Computed properties of Fe7Pd (Cmmm)

This crystal was modelled from Fe7Co (Cmmm; itself made from Fe by substitution) by replacing Co by Pd.

Method
VASP relaxed the cell in PBE, with PBE PAW potentials (Fe, Pd), a 500 eV cutoff, Gaussian smearing of 0.1 eV. A copy was also relaxed with the machine-learned potential PET-OMat-S.

Computing times, on virtual CPUs of a shared server
Method | k-points | One run
PBE (VASP) | 17×17×3 | 3.2 min on 16 CPUs
PET-OMat-S | n/a | under 1 s on 1 CPU
One run is the wall time to compute the 8-atom cell from scratch, at fixed geometry with those k-points, plus any analysis of its bands, orbitals and charges, which differs between methods.

The density of states is a broadened average over interpolated bands, and can be 20% or more from the value at the Fermi level itself. The spins were started parallel, and another order may lie lower.

Properties
Method | Formation energy (eV/atom) | Spin moment per atom (μB) | Volume per atom (Å³) | Density of states at E_F (states/eV per atom)
PBE | 0.044 | 2.14 | 12.16 | 0.92
PET-OMat-S | 0.036 | n/a | 12.20 | n/a

It has no band gap in PBE, and the states at the Fermi level are mainly Fe d.

Stability
At 0 K, PET-OMat-S finds it unstable against strain. In PBE it is unstable against its elements.

Structure
data_Fe7Pd
_symmetry_space_group_name_H-M 'Cmmm'
_symmetry_Int_Tables_number 65
_cell_length_a 2.9
_cell_length_b 4.149
_cell_length_c 16.174
_cell_angle_alpha 90
_cell_angle_beta 90
_cell_angle_gamma 90
loop_
_atom_site_label
_atom_site_fract_x
_atom_site_fract_y
_atom_site_fract_z
Fe1 0 0.5 0.1359
Fe2 0 0 0.2577
Fe3 0 0.5 0.3795
Fe4 0 0 0.5
Pd1 0 0 0